Relaxed structures: ZrTiP2Cl2

Biaxial strain was applied to a sheet of ZrTiP2Cl2 in its plane. Positive strain is tensile. Only the atoms relaxed in the strained cells.

A sheet of ZrTiP2Cl2, relaxed in PBE (Quantum ESPRESSO):
6
Lattice="3.5951 0 0 0 5.0558 0 0 0 18.3609" pbc="T T F"
Cl 1.798 2.528 6.476
P 0 0 8.151
Ti 0 2.528 8.191
P 1.798 2.528 9.899
Zr 1.798 0 10.022
Cl 0 0 11.892

A sheet of ZrTiP2Cl2, +0.5% biaxial strain in its plane, relaxed in PBE (Quantum ESPRESSO):
6
Lattice="3.6135 0 0 0 5.0813 0 0 0 18.3609" pbc="T T F"
Cl 1.807 2.541 6.483
P 0 0 8.158
Ti 0 2.541 8.194
P 1.807 2.541 9.895
Zr 1.807 0 10.019
Cl 0 0 11.883

A sheet of ZrTiP2Cl2, +1% biaxial strain in its plane, relaxed in PBE (Quantum ESPRESSO):
6
Lattice="3.6314 0 0 0 5.1066 0 0 0 18.3609" pbc="T T F"
Cl 1.816 2.553 6.49
P 0 0 8.164
Ti 0 2.553 8.197
P 1.816 2.553 9.891
Zr 1.816 0 10.015
Cl 0 0 11.875

A sheet of ZrTiP2Cl2, +2% biaxial strain in its plane, relaxed in PBE (Quantum ESPRESSO):
6
Lattice="3.6674 0 0 0 5.1571 0 0 0 18.3609" pbc="T T F"
Cl 1.834 2.579 6.502
P 0 0 8.178
Ti 0 2.579 8.203
P 1.834 2.579 9.882
Zr 1.834 0 10.008
Cl 0 0 11.859
